Relaxed structures: MgScGe2

The amount of Na in MgScGe2 was varied, by putting it in place of one Sc atom in cells of 28 and 16 atoms. In each cell the atoms and the lattice relaxed.

MgScGe2 (Amm2), relaxed in PBEsol (GPAW):
{"group": "Amm2", "cell": {"a": 3.746, "b": 4.041, "c": 9.974}, "sites": [["Ge", "2a", 0, 0, 0.5883], ["Ge", "2b", 0.5, 0, 0.4078], ["Mg", "2b", 0.5, 0, 0.1378], ["Sc", "2a", 0, 0, 0.8661]]}

Na substituting for Sc in MgScGe2 (Amm2), 14.3% Na, relaxed in PBEsol (GPAW):
28
Lattice="3.7711 -6.1247 4.9837 -3.7711 6.1247 4.9837 -3.7685 -8.1647 0" pbc="T T T"
Ge -3.774 -6.055 0.876
Ge 0.005 -2.11 0.876
Mg -1.884 -4.082 1.407
Sc -3.752 -6.133 3.619
Sc -0.017 -2.032 3.619
Sc -0.005 -10.202 3.675
Sc 0.004 -6.111 3.672
Sc -3.773 -2.054 3.672
Sc -3.764 2.037 3.675
Ge -1.848 -8.165 4.012
Ge -1.921 0 4.012
Ge -5.614 -4.116 4.125
Ge -1.884 -4.082 4.109
Ge 1.845 -4.048 4.125
Ge 0 0 5.702
Ge -0.027 -8.167 5.878
Ge -3.768 -4.102 5.903
Ge 0 -4.063 5.903
Ge -3.742 0.003 5.878
Mg 1.929 -6.128 6.3
Mg -5.698 -2.037 6.3
Mg -1.898 -10.182 6.375
Mg -1.872 -6.127 6.367
Mg -1.897 -2.037 6.367
Mg -1.87 2.017 6.375
Na 0 0 8.507
Ge -1.853 -6.105 9.107
Ge -1.916 -2.06 9.107

Na substituting for Sc in MgScGe2 (Amm2), 25% Na, relaxed in PBEsol (GPAW):
16
Lattice="3.8041 2.0496 5.0024 3.8041 -2.0496 -5.0024 0 6.1162 -4.9891" pbc="T T T"
Sc 3.804 2.024 -6.367
Ge 1.919 4.079 -5.903
Ge 5.689 4.079 -5.903
Ge 3.804 4.077 -4.23
Ge 3.804 0.03 -4.062
Mg 1.823 2.049 -3.629
Mg 5.785 2.049 -3.629
Mg 1.874 6.115 -3.603
Mg 5.734 6.115 -3.603
Na 3.804 4.049 -1.442
Sc 3.804 0.038 -1.293
Ge 1.84 2.009 -0.843
Ge 5.768 2.009 -0.843
Ge 3.804 1.972 0.897
Ge 3.804 6.203 0.884
Sc 3.804 2.034 3.656
